Relaxed structures: MgNb2Ni3

Biaxial strain was applied to MgNb2Ni3 in the (001) plane. Positive strain is tensile. The atoms and the rest of the lattice relaxed, so that the only stress is the imposed one.

MgNb2Ni3 (P4/mmm), relaxed in HSEsol:
{"group": "P4/mmm", "cell": {"a": 2.725, "c": 10.857}, "sites": [["Mg", "1a", 0, 0, 0], ["Nb", "2g", 0, 0, 0.3289], ["Ni", "1d", 0.5, 0.5, 0.5], ["Ni", "2h", 0.5, 0.5, 0.1618]]}

MgNb2Ni3 (P4/mmm), -1.6% biaxial strain in the (001) plane, relaxed in r2SCAN:
{"group": "P4/mmm", "cell": {"a": 2.721, "c": 11.087}, "sites": [["Mg", "1a", 0, 0, 0], ["Nb", "2g", 0, 0, 0.3291], ["Ni", "1d", 0.5, 0.5, 0.5], ["Ni", "2h", 0.5, 0.5, 0.1624]]}

MgNb2Ni3 (P4/mmm), -1.6% biaxial strain in the (001) plane, relaxed in PBEsol:
{"group": "P4/mmm", "cell": {"a": 2.707, "c": 11.056}, "sites": [["Mg", "1a", 0, 0, 0], ["Nb", "2g", 0, 0, 0.33], ["Ni", "1d", 0.5, 0.5, 0.5], ["Ni", "2h", 0.5, 0.5, 0.1642]]}

MgNb2Ni3 (P4/mmm), -1.6% biaxial strain in the (001) plane, relaxed in HSEsol:
{"group": "P4/mmm", "cell": {"a": 2.681, "c": 11.006}, "sites": [["Mg", "1a", 0, 0, 0], ["Nb", "2g", 0, 0, 0.3288], ["Ni", "1d", 0.5, 0.5, 0.5], ["Ni", "2h", 0.5, 0.5, 0.1618]]}

MgNb2Ni3 (P4/mmm), -1.6% biaxial strain in the (001) plane, relaxed in HSE06:
{"group": "P4/mmm", "cell": {"a": 2.704, "c": 11.102}, "sites": [["Mg", "1a", 0, 0, 0], ["Nb", "2g", 0, 0, 0.3289], ["Ni", "1d", 0.5, 0.5, 0.5], ["Ni", "2h", 0.5, 0.5, 0.1619]]}

MgNb2Ni3 (P4/mmm), -0.8% biaxial strain in the (001) plane, relaxed in r2SCAN:
{"group": "P4/mmm", "cell": {"a": 2.743, "c": 10.993}, "sites": [["Mg", "1a", 0, 0, 0], ["Nb", "2g", 0, 0, 0.3291], ["Ni", "1d", 0.5, 0.5, 0.5], ["Ni", "2h", 0.5, 0.5, 0.1625]]}

MgNb2Ni3 (P4/mmm), -0.8% biaxial strain in the (001) plane, relaxed in PBEsol:
{"group": "P4/mmm", "cell": {"a": 2.729, "c": 10.961}, "sites": [["Mg", "1a", 0, 0, 0], ["Nb", "2g", 0, 0, 0.33], ["Ni", "1d", 0.5, 0.5, 0.5], ["Ni", "2h", 0.5, 0.5, 0.1643]]}

MgNb2Ni3 (P4/mmm), -0.8% biaxial strain in the (001) plane, relaxed in HSEsol:
{"group": "P4/mmm", "cell": {"a": 2.703, "c": 10.933}, "sites": [["Mg", "1a", 0, 0, 0], ["Nb", "2g", 0, 0, 0.3288], ["Ni", "1d", 0.5, 0.5, 0.5], ["Ni", "2h", 0.5, 0.5, 0.1618]]}

MgNb2Ni3 (P4/mmm), -0.8% biaxial strain in the (001) plane, relaxed in HSE06:
{"group": "P4/mmm", "cell": {"a": 2.726, "c": 11.029}, "sites": [["Mg", "1a", 0, 0, 0], ["Nb", "2g", 0, 0, 0.3289], ["Ni", "1d", 0.5, 0.5, 0.5], ["Ni", "2h", 0.5, 0.5, 0.1619]]}

MgNb2Ni3 (P4/mmm), +0.8% biaxial strain in the (001) plane, relaxed in r2SCAN:
{"group": "P4/mmm", "cell": {"a": 2.788, "c": 10.81}, "sites": [["Mg", "1a", 0, 0, 0], ["Nb", "2g", 0, 0, 0.3291], ["Ni", "1d", 0.5, 0.5, 0.5], ["Ni", "2h", 0.5, 0.5, 0.1626]]}

MgNb2Ni3 (P4/mmm), +0.8% biaxial strain in the (001) plane, relaxed in PBEsol:
{"group": "P4/mmm", "cell": {"a": 2.773, "c": 10.775}, "sites": [["Mg", "1a", 0, 0, 0], ["Nb", "2g", 0, 0, 0.3299], ["Ni", "1d", 0.5, 0.5, 0.5], ["Ni", "2h", 0.5, 0.5, 0.1646]]}

MgNb2Ni3 (P4/mmm), +0.8% biaxial strain in the (001) plane, relaxed in HSEsol:
{"group": "P4/mmm", "cell": {"a": 2.746, "c": 10.778}, "sites": [["Mg", "1a", 0, 0, 0], ["Nb", "2g", 0, 0, 0.329], ["Ni", "1d", 0.5, 0.5, 0.5], ["Ni", "2h", 0.5, 0.5, 0.1618]]}

MgNb2Ni3 (P4/mmm), +0.8% biaxial strain in the (001) plane, relaxed in HSE06:
{"group": "P4/mmm", "cell": {"a": 2.77, "c": 10.875}, "sites": [["Mg", "1a", 0, 0, 0], ["Nb", "2g", 0, 0, 0.3292], ["Ni", "1d", 0.5, 0.5, 0.5], ["Ni", "2h", 0.5, 0.5, 0.162]]}

MgNb2Ni3 (P4/mmm), +1.6% biaxial strain in the (001) plane, relaxed in r2SCAN:
{"group": "P4/mmm", "cell": {"a": 2.81, "c": 10.718}, "sites": [["Mg", "1a", 0, 0, 0], ["Nb", "2g", 0, 0, 0.329], ["Ni", "1d", 0.5, 0.5, 0.5], ["Ni", "2h", 0.5, 0.5, 0.1628]]}

MgNb2Ni3 (P4/mmm), +1.6% biaxial strain in the (001) plane, relaxed in PBEsol:
{"group": "P4/mmm", "cell": {"a": 2.795, "c": 10.679}, "sites": [["Mg", "1a", 0, 0, 0], ["Nb", "2g", 0, 0, 0.3298], ["Ni", "1d", 0.5, 0.5, 0.5], ["Ni", "2h", 0.5, 0.5, 0.1647]]}

MgNb2Ni3 (P4/mmm), +1.6% biaxial strain in the (001) plane, relaxed in HSEsol:
{"group": "P4/mmm", "cell": {"a": 2.768, "c": 10.698}, "sites": [["Mg", "1a", 0, 0, 0], ["Nb", "2g", 0, 0, 0.3292], ["Ni", "1d", 0.5, 0.5, 0.5], ["Ni", "2h", 0.5, 0.5, 0.1619]]}

MgNb2Ni3 (P4/mmm), +1.6% biaxial strain in the (001) plane, relaxed in HSE06:
{"group": "P4/mmm", "cell": {"a": 2.792, "c": 10.796}, "sites": [["Mg", "1a", 0, 0, 0], ["Nb", "2g", 0, 0, 0.3293], ["Ni", "1d", 0.5, 0.5, 0.5], ["Ni", "2h", 0.5, 0.5, 0.1621]]}

MgNb2Ni3 (P4/mmm), +1.6% biaxial strain in the (001) plane, other dimensions held, relaxed in r2SCAN:
{"group": "P4/mmm", "cell": {"a": 2.81, "c": 10.901}, "sites": [["Mg", "1a", 0, 0, 0], ["Nb", "2g", 0, 0, 0.3298], ["Ni", "1d", 0.5, 0.5, 0.5], ["Ni", "2h", 0.5, 0.5, 0.1647]]}

MgNb2Ni3 (P4/mmm), +1.6% biaxial strain in the (001) plane, other dimensions held, relaxed in PBEsol:
{"group": "P4/mmm", "cell": {"a": 2.795, "c": 10.869}, "sites": [["Mg", "1a", 0, 0, 0], ["Nb", "2g", 0, 0, 0.3307], ["Ni", "1d", 0.5, 0.5, 0.5], ["Ni", "2h", 0.5, 0.5, 0.1668]]}

MgNb2Ni3 (P4/mmm), +1.6% biaxial strain in the (001) plane, other dimensions held, relaxed in HSEsol:
{"group": "P4/mmm", "cell": {"a": 2.768, "c": 10.859}, "sites": [["Mg", "1a", 0, 0, 0], ["Nb", "2g", 0, 0, 0.3298], ["Ni", "1d", 0.5, 0.5, 0.5], ["Ni", "2h", 0.5, 0.5, 0.1637]]}

MgNb2Ni3 (P4/mmm), +1.6% biaxial strain in the (001) plane, other dimensions held, relaxed in HSE06:
{"group": "P4/mmm", "cell": {"a": 2.792, "c": 10.953}, "sites": [["Mg", "1a", 0, 0, 0], ["Nb", "2g", 0, 0, 0.3298], ["Ni", "1d", 0.5, 0.5, 0.5], ["Ni", "2h", 0.5, 0.5, 0.1638]]}
